Relaxed structures: PtAg3

In PtAg3, one Ag atom in 24 was replaced by Cu, Cd or Au. All runs used one cell of 32 atoms, in which the atoms and the lattice relaxed.

Cu substituting for Ag in PtAg3 (Pm-3m), 1 in 24, relaxed in r2SCAN:
{"group": "P4/mmm", "cell": {"a": 8.049, "c": 8.136}, "sites": [["Ag", "1b", 0, 0, 0.5], ["Ag", "1c", 0.5, 0.5, 0], ["Ag", "1d", 0.5, 0.5, 0.5], ["Ag", "2e", 0, 0.5, 0.5], ["Ag", "2f", 0, 0.5, 0], ["Ag", "8s", 0, 0.2471, 0.2489], ["Ag", "8t", 0.2496, 0.5, 0.248], ["Cu", "1a", 0, 0, 0], ["Pt", "4j", 0.2429, 0.2429, 0], ["Pt", "4k", 0.2503, 0.2503, 0.5]]}

Cu substituting for Ag in PtAg3 (Pm-3m), 1 in 24, relaxed in PBEsol:
{"group": "P4/mmm", "cell": {"a": 7.968, "c": 8.049}, "sites": [["Ag", "1b", 0, 0, 0.5], ["Ag", "1c", 0.5, 0.5, 0], ["Ag", "1d", 0.5, 0.5, 0.5], ["Ag", "2e", 0, 0.5, 0.5], ["Ag", "2f", 0, 0.5, 0], ["Ag", "8s", 0, 0.2472, 0.2489], ["Ag", "8t", 0.2495, 0.5, 0.2482], ["Cu", "1a", 0, 0, 0], ["Pt", "4j", 0.2437, 0.2437, 0], ["Pt", "4k", 0.2502, 0.2502, 0.5]]}

Cu substituting for Ag in PtAg3 (Pm-3m), 1 in 24, relaxed in HSE06:
{"group": "P4/mmm", "cell": {"a": 8.084, "c": 8.174}, "sites": [["Ag", "1b", 0, 0, 0.5], ["Ag", "1c", 0.5, 0.5, 0], ["Ag", "1d", 0.5, 0.5, 0.5], ["Ag", "2e", 0, 0.5, 0.5], ["Ag", "2f", 0, 0.5, 0], ["Ag", "8s", 0, 0.2473, 0.2486], ["Ag", "8t", 0.2495, 0.5, 0.2486], ["Cu", "1a", 0, 0, 0], ["Pt", "4j", 0.244, 0.244, 0], ["Pt", "4k", 0.25, 0.25, 0.5]]}

Cd substituting for Ag in PtAg3 (Pm-3m), 1 in 24, relaxed in r2SCAN:
{"group": "P4/mmm", "cell": {"a": 8.086, "c": 8.163}, "sites": [["Ag", "1b", 0, 0, 0.5], ["Ag", "1c", 0.5, 0.5, 0], ["Ag", "1d", 0.5, 0.5, 0.5], ["Ag", "2e", 0, 0.5, 0.5], ["Ag", "2f", 0, 0.5, 0], ["Ag", "8s", 0, 0.2514, 0.2528], ["Ag", "8t", 0.2505, 0.5, 0.2492], ["Cd", "1a", 0, 0, 0], ["Pt", "4j", 0.248, 0.248, 0], ["Pt", "4k", 0.2509, 0.2509, 0.5]]}

Cd substituting for Ag in PtAg3 (Pm-3m), 1 in 24, relaxed in PBEsol:
{"group": "P4/mmm", "cell": {"a": 8.002, "c": 8.076}, "sites": [["Ag", "1b", 0, 0, 0.5], ["Ag", "1c", 0.5, 0.5, 0], ["Ag", "1d", 0.5, 0.5, 0.5], ["Ag", "2e", 0, 0.5, 0.5], ["Ag", "2f", 0, 0.5, 0], ["Ag", "8s", 0, 0.2513, 0.2525], ["Ag", "8t", 0.2505, 0.5, 0.2495], ["Cd", "1a", 0, 0, 0], ["Pt", "4j", 0.2487, 0.2487, 0], ["Pt", "4k", 0.2508, 0.2508, 0.5]]}

Cd substituting for Ag in PtAg3 (Pm-3m), 1 in 24, relaxed in HSE06:
{"group": "P4/mmm", "cell": {"a": 8.121, "c": 8.195}, "sites": [["Ag", "1b", 0, 0, 0.5], ["Ag", "1c", 0.5, 0.5, 0], ["Ag", "1d", 0.5, 0.5, 0.5], ["Ag", "2e", 0, 0.5, 0.5], ["Ag", "2f", 0, 0.5, 0], ["Ag", "8s", 0, 0.2514, 0.2529], ["Ag", "8t", 0.2505, 0.5, 0.2491], ["Cd", "1a", 0, 0, 0], ["Pt", "4j", 0.2475, 0.2475, 0], ["Pt", "4k", 0.2509, 0.2509, 0.5]]}

Au substituting for Ag in PtAg3 (Pm-3m), 1 in 24, relaxed in r2SCAN:
{"group": "P4/mmm", "cell": {"a": 8.097, "c": 8.12}, "sites": [["Ag", "1b", 0, 0, 0.5], ["Ag", "1c", 0.5, 0.5, 0], ["Ag", "1d", 0.5, 0.5, 0.5], ["Ag", "2e", 0, 0.5, 0.5], ["Ag", "2f", 0, 0.5, 0], ["Ag", "8s", 0, 0.2505, 0.2511], ["Ag", "8t", 0.2502, 0.5, 0.2493], ["Au", "1a", 0, 0, 0], ["Pt", "4j", 0.249, 0.249, 0], ["Pt", "4k", 0.2505, 0.2505, 0.5]]}

Au substituting for Ag in PtAg3 (Pm-3m), 1 in 24, relaxed in PBEsol:
{"group": "P4/mmm", "cell": {"a": 8.013, "c": 8.034}, "sites": [["Ag", "1b", 0, 0, 0.5], ["Ag", "1c", 0.5, 0.5, 0], ["Ag", "1d", 0.5, 0.5, 0.5], ["Ag", "2e", 0, 0.5, 0.5], ["Ag", "2f", 0, 0.5, 0], ["Ag", "8s", 0, 0.2504, 0.251], ["Ag", "8t", 0.2502, 0.5, 0.2494], ["Au", "1a", 0, 0, 0], ["Pt", "4j", 0.2492, 0.2492, 0], ["Pt", "4k", 0.2505, 0.2505, 0.5]]}

Au substituting for Ag in PtAg3 (Pm-3m), 1 in 24, relaxed in HSE06:
{"group": "P4/mmm", "cell": {"a": 8.132, "c": 8.151}, "sites": [["Ag", "1b", 0, 0, 0.5], ["Ag", "1c", 0.5, 0.5, 0], ["Ag", "1d", 0.5, 0.5, 0.5], ["Ag", "2e", 0, 0.5, 0.5], ["Ag", "2f", 0, 0.5, 0], ["Ag", "8s", 0, 0.2501, 0.2508], ["Ag", "8t", 0.2501, 0.5, 0.2493], ["Au", "1a", 0, 0, 0], ["Pt", "4j", 0.2488, 0.2488, 0], ["Pt", "4k", 0.2505, 0.2505, 0.5]]}
